Hexagonal Mg2PtCd from first principles

Mg2PtCd was derived from Mg2PtPb (P63/mmc; itself made from Mg2PtSi by substitution) by replacing Pb by Cd.

VASP relaxed the cell in PBEsol, with PBE PAW potentials (Mg, Cd, Pt), a 520 eV cutoff, Gaussian smearing of 0.1 eV. A copy was also relaxed with the machine-learned potential PET-OMAD-S.

Computing times, on virtual CPUs of a shared server
Method | k-points | One run
PBEsol (VASP) | 9×9×4 | 1.9 min on 1 CPU
PET-OMAD-S | n/a | under 1 s on 1 CPU
One run is the wall time to compute the 8-atom cell from scratch, at fixed geometry with those k-points, plus any analysis of its bands, orbitals and charges, which differs between methods.

A machine-learned potential finds that this structure, once disturbed, distorts and gains at least 39 meV per atom. The density of states is a broadened average over interpolated bands, and can be 20% or more from the value at the Fermi level itself.

Hexagonal, P63/mmc (No. 194), with a = 4.657 Å, c = 8.190 Å
Mg 4f (2/3, 1/3, 0.079)
Pt 2c (1/3, 2/3, 1/4)
Cd 2b (0, 0, 1/4)

Method | Formation energy (eV/atom) | Volume per atom (Å³) | Bulk modulus (GPa) | Density of states at E_F (states/eV per atom)
PBEsol | −0.438 | 19.23 | n/a | 0.47
PET-OMAD-S | −0.446 | 19.16 | 80 | n/a

It has no band gap in PBEsol.

At 0 K, PET-OMAD-S finds a vibration that is very soft or unstable.